Relaxed structures: InGa4As4Sb

Films of InGa4As4Sb with (010) faces were cut to different thicknesses. Each has the bulk's composition, and bare surfaces. Indices refer to the conventional cell of the ordered crystal (Cm). The in-plane lattice was held at the bulk's, and all atoms relaxed.

The (010) surface of InGa4As4Sb (Cm), 4.1 Å film, relaxed in HSE06:
20
Lattice="12.4233 -0.0006 0 -2.7546 9.772 0 0 0 15.0623" pbc="T T F"
Sb 3.062 3.379 6.096
As -1.198 9.304 6.183
As 8.55 1.339 6.276
As 9.721 5.164 6.274
As 4.381 7.32 6.392
Ga 3.25 0.967 7.176
Ga 10.134 2.945 7.207
In -0.964 6.898 7.197
Ga 4.715 5.075 7.288
Ga 6.003 8.909 7.305
Ga 12.304 0.189 7.774
Ga 1.169 4.023 7.758
In 6.625 2.012 7.866
Ga 8.084 5.852 7.886
Ga 2.545 7.832 7.855
As -0.453 2.435 8.67
As 4.887 0.278 8.788
As 0.961 6.225 8.787
As 6.391 4.418 8.879
Sb 7.897 8.265 8.966

The (010) surface of InGa4As4Sb (Cm), 4.1 Å film, relaxed in PBEsol:
20
Lattice="12.3686 0.001 0 -2.7412 9.7357 0 0 0 15.0623" pbc="T T F"
Sb 3.058 3.364 6.116
As -1.176 9.274 6.176
As 8.511 1.335 6.259
As 9.687 5.138 6.252
As 4.359 7.291 6.387
Ga 3.236 0.964 7.206
Ga 10.083 2.933 7.21
In -0.969 6.875 7.212
Ga 4.693 5.063 7.31
Ga 5.968 8.882 7.305
Ga 12.248 0.195 7.753
Ga 1.155 4.013 7.757
In 6.586 2.008 7.851
Ga 8.05 5.832 7.856
Ga 2.528 7.8 7.853
As -0.455 2.423 8.675
As 4.873 0.269 8.81
As 0.956 6.202 8.803
As 6.379 4.407 8.887
Sb 7.871 8.232 8.946

The (010) surface of InGa4As4Sb (Cm), 4.1 Å film, relaxed in r2SCAN:
20
Lattice="12.4012 -0.0049 0 -2.7531 9.7588 0 0 0 15.0623" pbc="T T F"
Sb 3.062 3.375 6.101
As -1.198 9.296 6.186
As 8.539 1.329 6.28
As 9.695 5.146 6.281
As 4.373 7.31 6.41
Ga 3.244 0.965 7.176
Ga 10.112 2.935 7.205
In -0.97 6.889 7.2
Ga 4.707 5.069 7.294
Ga 5.989 8.897 7.311
Ga 12.284 0.188 7.768
Ga 1.165 4.02 7.751
In 6.607 2.007 7.863
Ga 8.068 5.842 7.886
Ga 2.535 7.816 7.857
As -0.451 2.433 8.652
As 4.871 0.269 8.781
As 0.962 6.21 8.782
As 6.379 4.414 8.877
Sb 7.886 8.252 8.962

The (010) surface of InGa4As4Sb (Cm), 6.2 Å film, relaxed in HSE06:
30
Lattice="12.4233 -0.0006 0 -2.7546 9.772 0 0 0 17.1247" pbc="T T F"
As 8.347 1.454 6.209
Sb 2.759 3.453 6.155
As 9.568 5.197 6.305
As 4.112 7.406 6.33
As -1.409 9.396 6.291
In -0.909 6.878 6.817
Ga 3.263 0.976 6.89
Ga 10.168 2.914 6.914
Ga 4.679 5.104 6.902
Ga 5.954 8.917 6.864
Ga 0.344 0.026 8.562
As 4.939 0.309 8.562
In 7.092 1.877 8.562
As -0.489 2.394 8.562
Ga 1.571 3.846 8.562
As 6.379 4.447 8.562
Ga 8.57 5.644 8.562
As 0.97 6.254 8.562
Ga 3.003 7.712 8.562
Sb 7.857 8.23 8.562
Ga 3.263 0.976 10.234
Ga 10.168 2.914 10.211
Ga 4.679 5.104 10.223
In -0.909 6.878 10.308
Ga 5.954 8.917 10.261
As 9.568 5.197 10.819
As 4.112 7.406 10.794
As -1.409 9.396 10.833
As 8.347 1.454 10.916
Sb 2.759 3.453 10.97

The (010) surface of InGa4As4Sb (Cm), 6.2 Å film, relaxed in PBEsol:
30
Lattice="12.3686 0.001 0 -2.7412 9.7357 0 0 0 17.1247" pbc="T T F"
As 8.307 1.452 6.206
Sb 2.741 3.441 6.161
As 9.513 5.175 6.303
As 4.087 7.383 6.329
As -1.413 9.372 6.29
In -0.917 6.858 6.838
Ga 3.244 0.974 6.911
Ga 10.12 2.905 6.932
Ga 4.65 5.09 6.923
Ga 5.922 8.888 6.886
Ga 0.365 0.026 8.562
As 4.928 0.297 8.562
In 7.081 1.864 8.562
As -0.475 2.384 8.562
Ga 1.579 3.827 8.562
As 6.362 4.432 8.562
Ga 8.557 5.615 8.562
As 0.976 6.228 8.562
Ga 3.01 7.671 8.562
Sb 7.836 8.197 8.562
Ga 3.244 0.974 10.213
Ga 10.12 2.905 10.193
Ga 4.65 5.09 10.202
Ga 5.922 8.888 10.239
In -0.917 6.858 10.287
As 9.513 5.175 10.822
As 4.087 7.383 10.795
As -1.413 9.372 10.835
As 8.307 1.452 10.919
Sb 2.741 3.441 10.964

The (010) surface of InGa4As4Sb (Cm), 6.2 Å film, relaxed in r2SCAN:
30
Lattice="12.4012 -0.0049 0 -2.7531 9.7588 0 0 0 17.1247" pbc="T T F"
As 8.337 1.445 6.21
Sb 2.756 3.448 6.155
As 9.545 5.177 6.31
As 4.103 7.396 6.336
As -1.41 9.39 6.296
In -0.911 6.869 6.816
Ga 3.255 0.974 6.892
Ga 10.148 2.904 6.916
Ga 4.668 5.1 6.906
Ga 5.937 8.902 6.867
Ga 0.344 0.03 8.562
As 4.923 0.303 8.562
In 7.078 1.871 8.562
As -0.489 2.393 8.562
Ga 1.569 3.84 8.562
As 6.364 4.444 8.562
Ga 8.555 5.631 8.562
As 0.971 6.241 8.562
Ga 2.994 7.699 8.562
Sb 7.839 8.215 8.562
Ga 3.255 0.974 10.233
Ga 10.148 2.904 10.209
Ga 4.668 5.1 10.219
In -0.911 6.869 10.309
Ga 5.937 8.902 10.258
As 9.545 5.177 10.815
As 4.103 7.396 10.788
As -1.41 9.39 10.828
As 8.337 1.445 10.914
Sb 2.756 3.448 10.969

The (010) surface of InGa4As4Sb (Cm), 8.2 Å film, relaxed in HSE06:
40
Lattice="12.4233 -0.0006 0 -2.7546 9.772 0 0 0 19.187" pbc="T T F"
Sb 2.793 3.437 6.106
As 8.353 1.451 6.152
As 9.567 5.207 6.281
As 4.105 7.396 6.324
As -1.422 9.415 6.285
In -0.982 6.919 6.949
Ga 5.904 8.934 6.923
Ga 3.21 0.992 7.012
Ga 10.101 2.937 6.995
Ga 4.628 5.114 7.014
In 7.007 1.895 8.399
Ga 1.459 3.879 8.383
Ga 8.45 5.694 8.427
Ga 0.214 0.08 8.45
Ga 2.923 7.738 8.473
As 4.887 0.317 8.647
As -0.565 2.438 8.614
As 6.325 4.453 8.633
As 0.915 6.278 8.608
Sb 7.767 8.256 8.612
As 9.722 5.203 10.54
As 8.504 1.391 10.579
Sb 2.933 3.371 10.575
As 4.269 7.324 10.573
As -1.264 9.339 10.554
Ga 10.512 2.851 10.714
Ga 5.049 4.966 10.737
Ga 3.615 0.808 10.76
In -0.582 6.781 10.788
Ga 6.294 8.765 10.804
Ga 12.217 0.227 12.173
In 6.607 2.033 12.238
Ga 8.044 5.878 12.175
Ga 2.512 7.823 12.192
Ga 1.07 4.048 12.264
As 4.733 0.322 12.906
As 11.694 2.509 12.863
As 6.167 4.528 12.902
As 0.764 6.337 13.035
Sb 7.628 8.323 13.081

The (010) surface of InGa4As4Sb (Cm), 8.2 Å film, relaxed in PBEsol:
40
Lattice="12.3686 0.001 0 -2.7412 9.7357 0 0 0 19.187" pbc="T T F"
Sb 2.775 3.426 6.121
As 8.312 1.45 6.155
As 9.521 5.185 6.281
As 4.081 7.373 6.326
As -1.424 9.387 6.291
Ga 5.872 8.907 6.945
Ga 3.187 0.992 7.04
Ga 10.051 2.926 7.017
Ga 4.596 5.102 7.038
In -0.988 6.897 6.98
In 6.982 1.886 8.405
Ga 1.459 3.86 8.395
Ga 8.426 5.669 8.427
Ga 0.223 0.082 8.459
Ga 2.922 7.705 8.477
As -0.558 2.428 8.623
As 6.304 4.44 8.636
As 0.922 6.251 8.617
Sb 7.743 8.223 8.615
As 4.869 0.309 8.656
As 9.683 5.177 10.531
As 8.477 1.384 10.57
Sb 2.929 3.355 10.572
As 4.256 7.296 10.564
As -1.251 9.307 10.551
Ga 10.477 2.837 10.71
Ga 5.037 4.95 10.728
Ga 3.612 0.8 10.76
In -0.573 6.754 10.782
Ga 6.272 8.728 10.792
Ga 12.151 0.235 12.149
Ga 8.001 5.86 12.147
In 6.567 2.03 12.207
Ga 1.058 4.038 12.242
Ga 2.496 7.794 12.17
As 4.707 0.316 12.906
As 11.636 2.506 12.861
As 6.131 4.52 12.896
As 0.757 6.317 13.032
Sb 7.589 8.294 13.066

The (010) surface of InGa4As4Sb (Cm), 8.2 Å film, relaxed in r2SCAN:
40
Lattice="12.4012 -0.0049 0 -2.7531 9.7588 0 0 0 19.187" pbc="T T F"
Sb 2.787 3.434 6.115
As 8.343 1.442 6.154
As 9.542 5.188 6.291
As 4.093 7.387 6.337
As -1.425 9.408 6.296
Ga 5.889 8.92 6.922
Ga 3.205 0.989 7.012
Ga 10.083 2.925 6.994
Ga 4.618 5.11 7.015
In -0.984 6.908 6.95
In 6.995 1.889 8.4
Ga 1.458 3.873 8.394
Ga 8.434 5.68 8.434
Ga 0.215 0.084 8.457
Ga 2.916 7.725 8.482
As 4.874 0.31 8.643
As -0.565 2.437 8.61
As 6.311 4.449 8.629
As 0.916 6.265 8.608
Sb 7.752 8.241 8.603
As 9.698 5.187 10.544
As 8.493 1.383 10.579
Sb 2.928 3.364 10.584
As 4.259 7.314 10.577
As -1.266 9.331 10.558
Ga 10.493 2.843 10.705
Ga 5.039 4.961 10.73
Ga 3.61 0.803 10.753
In -0.583 6.771 10.787
Ga 6.282 8.75 10.793
Ga 12.195 0.229 12.172
In 6.593 2.027 12.237
Ga 8.029 5.866 12.175
Ga 2.506 7.807 12.193
Ga 1.065 4.043 12.265
As 11.67 2.505 12.85
As 4.718 0.311 12.896
As 6.152 4.526 12.891
As 0.765 6.324 13.033
Sb 7.611 8.311 13.072
